Rh4AuMg3 (I41/amd)

This crystal was modelled from Rh4AuIn3 (P4/mmm) by replacing In by Mg, then rearranging the Mg and Au atoms into a pattern of space group I41/amd.

How was it computed?
Structure relaxed by r2SCAN in the program VASP. Relaxed separately: PBEsol (VASP) and the machine-learned potential PET-MAD-S 1.6.

Computing times, on virtual CPUs of a shared Intel Xeon server
Method | k-points | One run
r2SCAN (VASP) | 6×6×6 | not given
r2SCAN (GPAW) | 6×6×6 | 14 min on 8 CPUs
PBEsol (VASP) | 6×6×6 | not given
PET-MAD-S 1.6 | n/a | under 1 s on 1 CPU
One run is the wall time to compute the 16-atom cell from scratch, at fixed geometry with those k-points, plus any analysis of its bands, orbitals and charges, which differs between methods.

The density of states is a broadened average over interpolated bands, and can be 20% or more from the value at the Fermi level itself.

What does the calculation predict?
Method | Formation energy (eV/atom) | Volume per atom (Å³) | Bulk modulus (GPa) | Density of states within 0.4 eV of E_F (states/eV per atom)
r2SCAN | −0.319 | 14.92 | n/a | 0.81
PBEsol | −0.257 | 14.75 | n/a | 0.85
PET-MAD-S 1.6 | −0.331 | 14.93 | 145 | n/a

It has no band gap in r2SCAN, and the states at the Fermi level are mainly Rh d.

What is known of its stability?
At 0 K, PET-MAD-S 1.6 finds no imaginary vibration in a supercell of 64 atoms. In r2SCAN another ordering, of space group I4/mmm, lies 18 meV/atom lower.

Where are the atoms?
The crystal is tetragonal, I41/amd (No. 141, origin choice 1), with a = 6.231 Å, c = 12.300 Å. Its sites are Rh 16f (0.237, 1/4, 0.1250); Mg 8e (0, 0, 0.2583), 4a (0, 0, 0); Au 4b (0, 0, 1/2).